Computed properties of LaPb3Te4 (Pm-3m)

LaPb3Te4 was built from LaTe (Fm-3m) by replacing 75% of the La by Pb in an ordered pattern.

Method
We optimised the atoms and lattice with plane-wave PBEsol in VASP, keeping the symmetry. For comparison we relaxed it with the machine-learned potential PET-OMAD-S and LDA (Quantum ESPRESSO).

Computing times, on virtual CPUs of a shared server
Method | k-points | One run
PBEsol (VASP) | 6×6×6 | not given
LDA (Quantum ESPRESSO) | 6×6×6 | 4.2 min on 6 CPUs
PET-OMAD-S | n/a | under 1 s on 1 CPU
One run is the wall time to compute the 8-atom cell from scratch, at fixed geometry with those k-points, plus any analysis of its bands, orbitals and charges, which differs between methods.

The thermal expansion is from quasi-harmonic theory to first order, for the perfect crystal. Against 85 measured crystals, PBEsol's mean coefficient was typically 8% off in insulators and 12% in metals, mostly too low, and one time in ten a quarter off or more. The phonons were computed in supercells, with k-meshes of their own and a smearing of 0.3 eV. The heat capacity is that of harmonic phonons and any free electrons at the static lattice, with the work of expansion. Against 97 measured crystals, PBEsol's heat capacity was typically 1.5% off, and one time in ten 5% or more.

Structure
Cubic, Pm-3m (No. 221), with a = 6.466 Å
Te 3c (0, 1/2, 1/2), 1a (0, 0, 0)
Pb 3d (0, 0, 1/2)
La 1b (1/2, 1/2, 1/2)

Stability
At 0 K, PBEsol finds no imaginary vibration at the zone centre, though PET-OMAD-S finds a vibration that is very soft or unstable.

Properties
Property | PBEsol | PET-OMAD-S | LDA
Formation energy (eV/atom) | −0.641 | −0.626 | −0.638
Volume per atom (Å³) | 33.79 | 33.75 | 32.77
Mean linear thermal expansion coefficient at 300 K (10⁻⁶/K) | 16.5 | n/a | n/a
Heat capacity at constant pressure at 300 K (J/(K·mol of atoms)) | 25.7 | n/a | n/a

It has no band gap in PBEsol, and the states at the Fermi level are mainly Pb p and La d.